Relaxed structures: CdHgZnTe3

In CdHgZnTe3, one Te atom in 18 (site 1 of 6) was replaced by As or Sb. All runs used one cell of 36 atoms, in which the atoms and the lattice relaxed.

As substituting for Te (site 1 of 6) in CdHgZnTe3 (P1), 1 in 18, relaxed in PBEsol:
36
Lattice="3.1386 -6.706 -6.735 -3.138 6.7068 -6.7068 12.5744 0.0101 -0.0006" pbc="T T T"
Te 1.604 -0.091 -13.331
Te 11.026 2.127 -11.314
Te 11.107 -2.173 -11.199
Zn 0.01 -0.013 -11.239
Hg 6.293 0.021 -11.186
Te 1.502 0.022 -9.081
Cd 3.145 -2.236 -9.019
Cd 9.45 2.262 -8.998
Te 14.003 -4.427 -8.899
Hg 9.463 -2.202 -8.933
Hg 3.173 2.278 -8.882
Te 7.777 0.025 -8.806
Te 1.507 4.521 -8.807
Te 11.033 -6.592 -6.784
Cd 6.293 -4.458 -6.74
Zn 12.569 -4.465 -6.704
Te 4.779 -2.111 -6.745
Cd 12.547 0.028 -6.731
Te 11.015 2.361 -6.684
Zn -0.006 4.464 -6.654
Cd 6.302 4.493 -6.709
Te 11.018 -2.322 -6.591
Te 4.787 2.123 -6.587
Zn 6.393 -0.008 -6.543
As 7.826 -0.2 -4.617
Te 1.613 4.367 -4.58
Te 7.921 -4.325 -4.471
Hg 3.144 -2.25 -4.468
Zn 9.34 -2.072 -4.542
Te 1.618 0.115 -4.46
Hg 9.194 1.944 -4.487
Zn 3.179 2.233 -4.511
Cd 6.415 0.008 -2.461
Te 10.898 -2.216 -2.399
Te 4.675 2.225 -2.358
Hg 12.537 0.047 -2.176

Sb substituting for Te (site 1 of 6) in CdHgZnTe3 (P1), 1 in 18, relaxed in PBEsol:
36
Lattice="3.1567 -6.7315 -6.7561 -3.1571 6.7413 -6.7372 12.6264 -0.0005 0.0003" pbc="T T T"
Te 1.614 -0.086 -13.379
Zn 0.017 0.017 -11.285
Te 11.134 -2.133 -11.234
Hg 6.317 -0.009 -11.234
Cd 3.154 -2.234 -9.066
Te 1.507 0.027 -9.12
Cd 9.511 2.248 -9.022
Te 14.101 -4.46 -8.909
Hg 9.499 -2.218 -8.949
Te 7.811 0.022 -8.865
Hg 3.161 2.305 -8.942
Te 1.482 4.54 -8.848
Te 11.102 -6.627 -6.78
Cd 6.305 -4.466 -6.751
Te 4.769 -2.126 -6.779
Cd 12.609 0.014 -6.758
Zn 12.651 -4.503 -6.725
Zn 6.324 0.015 -6.682
Te 11.085 2.358 -6.714
Zn -0.014 4.486 -6.688
Cd 6.326 4.504 -6.743
Te 11.102 -2.36 -6.635
Te 4.765 2.159 -6.636
Te 14.235 -4.598 -4.615
Sb 7.864 -0.207 -4.629
Te 1.605 4.376 -4.608
Te 7.959 -4.391 -4.488
Hg 3.144 -2.241 -4.487
Zn 9.479 -2.214 -4.55
Te 1.62 0.121 -4.479
Hg 9.289 2.081 -4.486
Zn 3.178 2.242 -4.533
Te 10.985 -2.262 -2.379
Cd 6.361 0.029 -2.353
Te 4.656 2.262 -2.358
Hg 12.604 0.025 -2.183
